Relaxed structures: LaCuZnGa2

In LaCuZnGa2, every Cu atom was replaced by Co, Ni, Ag or Au. Each began in the structure of LaCuZnGa2, and the atoms and the lattice relaxed within its symmetry.

LaCuZnGa2 (I-4m2), relaxed in OFR2 (VASP):
{"group": "I-4m2", "cell": {"a": 4.247, "c": 10.195}, "sites": [["Cu", "2d", 0, 0.5, 0.75], ["Ga", "4e", 0, 0, 0.3775], ["La", "2a", 0, 0, 0], ["Zn", "2c", 0, 0.5, 0.25]]}

LaCuZnGa2 (I-4m2), relaxed in AM05 (SIESTA):
{"group": "I-4m2", "cell": {"a": 4.239, "c": 10.178}, "sites": [["Cu", "2d", 0, 0.5, 0.75], ["Ga", "4e", 0, 0, 0.3778], ["La", "2a", 0, 0, 0], ["Zn", "2c", 0, 0.5, 0.25]]}

LaCoZnGa2 (I-4m2), spin-polarized, relaxed in PBEsol (our DFT code):
{"group": "I-4m2", "cell": {"a": 4.218, "c": 10.1}, "sites": [["Co", "2d", 0, 0.5, 0.75], ["Ga", "4e", 0, 0, 0.373], ["La", "2a", 0, 0, 0], ["Zn", "2c", 0, 0.5, 0.25]]}

LaCoZnGa2 (I-4m2), spin-polarized, relaxed in HSEsol (our DFT code):
{"group": "I-4m2", "cell": {"a": 4.277, "c": 10.256}, "sites": [["Co", "2d", 0, 0.5, 0.75], ["Ga", "4e", 0, 0, 0.3772], ["La", "2a", 0, 0, 0], ["Zn", "2c", 0, 0.5, 0.25]]}

LaCoZnGa2 (I-4m2), spin-polarized, relaxed in HSE06 (our DFT code):
{"group": "I-4m2", "cell": {"a": 4.326, "c": 10.4}, "sites": [["Co", "2d", 0, 0.5, 0.75], ["Ga", "4e", 0, 0, 0.3778], ["La", "2a", 0, 0, 0], ["Zn", "2c", 0, 0.5, 0.25]]}

LaNiZnGa2 (I-4m2), relaxed in PBEsol (our DFT code):
{"group": "I-4m2", "cell": {"a": 4.256, "c": 9.945}, "sites": [["Ga", "4e", 0, 0, 0.3728], ["La", "2a", 0, 0, 0], ["Ni", "2d", 0, 0.5, 0.75], ["Zn", "2c", 0, 0.5, 0.25]]}

LaNiZnGa2 (I-4m2), relaxed in OFR2 (VASP):
{"group": "I-4m2", "cell": {"a": 4.253, "c": 9.975}, "sites": [["Ga", "4e", 0, 0, 0.3729], ["La", "2a", 0, 0, 0], ["Ni", "2d", 0, 0.5, 0.75], ["Zn", "2c", 0, 0.5, 0.25]]}

LaNiZnGa2 (I-4m2), relaxed in HSEsol (our DFT code):
{"group": "I-4m2", "cell": {"a": 4.296, "c": 9.801}, "sites": [["Ga", "4e", 0, 0, 0.3711], ["La", "2a", 0, 0, 0], ["Ni", "2d", 0, 0.5, 0.75], ["Zn", "2c", 0, 0.5, 0.25]]}

LaNiZnGa2 (I-4m2), relaxed in HSE06 (our DFT code):
{"group": "I-4m2", "cell": {"a": 4.339, "c": 9.944}, "sites": [["Ga", "4e", 0, 0, 0.3713], ["La", "2a", 0, 0, 0], ["Ni", "2d", 0, 0.5, 0.75], ["Zn", "2c", 0, 0.5, 0.25]]}

LaAgZnGa2 (I-4m2), relaxed in OFR2 (VASP):
{"group": "I-4m2", "cell": {"a": 4.322, "c": 10.544}, "sites": [["Ag", "2d", 0, 0.5, 0.75], ["Ga", "4e", 0, 0, 0.3834], ["La", "2a", 0, 0, 0], ["Zn", "2c", 0, 0.5, 0.25]]}

LaAgZnGa2 (I-4m2), relaxed in HSEsol (our DFT code):
{"group": "I-4m2", "cell": {"a": 4.334, "c": 10.585}, "sites": [["Ag", "2d", 0, 0.5, 0.75], ["Ga", "4e", 0, 0, 0.3838], ["La", "2a", 0, 0, 0], ["Zn", "2c", 0, 0.5, 0.25]]}

LaAuZnGa2 (I-4m2), relaxed in OFR2 (VASP):
{"group": "I-4m2", "cell": {"a": 4.326, "c": 10.467}, "sites": [["Au", "2d", 0, 0.5, 0.75], ["Ga", "4e", 0, 0, 0.3825], ["La", "2a", 0, 0, 0], ["Zn", "2c", 0, 0.5, 0.25]]}

LaAuZnGa2 (I-4m2), relaxed in HSEsol (our DFT code):
{"group": "I-4m2", "cell": {"a": 4.328, "c": 10.516}, "sites": [["Au", "2d", 0, 0.5, 0.75], ["Ga", "4e", 0, 0, 0.3828], ["La", "2a", 0, 0, 0], ["Zn", "2c", 0, 0.5, 0.25]]}

LaAuZnGa2 (I-4m2), relaxed in AM05 (SIESTA):
{"group": "I-4m2", "cell": {"a": 4.318, "c": 10.494}, "sites": [["Au", "2d", 0, 0.5, 0.75], ["Ga", "4e", 0, 0, 0.3829], ["La", "2a", 0, 0, 0], ["Zn", "2c", 0, 0.5, 0.25]]}

LaAuZnGa2 (I-4m2), held on the lattice of LaCuZnGa2, relaxed in OFR2 (VASP):
{"group": "I-4m2", "cell": {"a": 4.247, "c": 10.196}, "sites": [["Au", "2d", 0, 0.5, 0.75], ["Ga", "4e", 0, 0, 0.383], ["La", "2a", 0, 0, 0], ["Zn", "2c", 0, 0.5, 0.25]]}

LaAuZnGa2 (I-4m2), held on the lattice of LaCuZnGa2, relaxed in HSEsol (our DFT code):
{"group": "I-4m2", "cell": {"a": 4.267, "c": 10.237}, "sites": [["Au", "2d", 0, 0.5, 0.75], ["Ga", "4e", 0, 0, 0.3829], ["La", "2a", 0, 0, 0], ["Zn", "2c", 0, 0.5, 0.25]]}

LaAuZnGa2 (I-4m2), held on the lattice of LaCuZnGa2, relaxed in HSE06 (our DFT code):
{"group": "I-4m2", "cell": {"a": 4.312, "c": 10.385}, "sites": [["Au", "2d", 0, 0.5, 0.75], ["Ga", "4e", 0, 0, 0.3831], ["La", "2a", 0, 0, 0], ["Zn", "2c", 0, 0.5, 0.25]]}
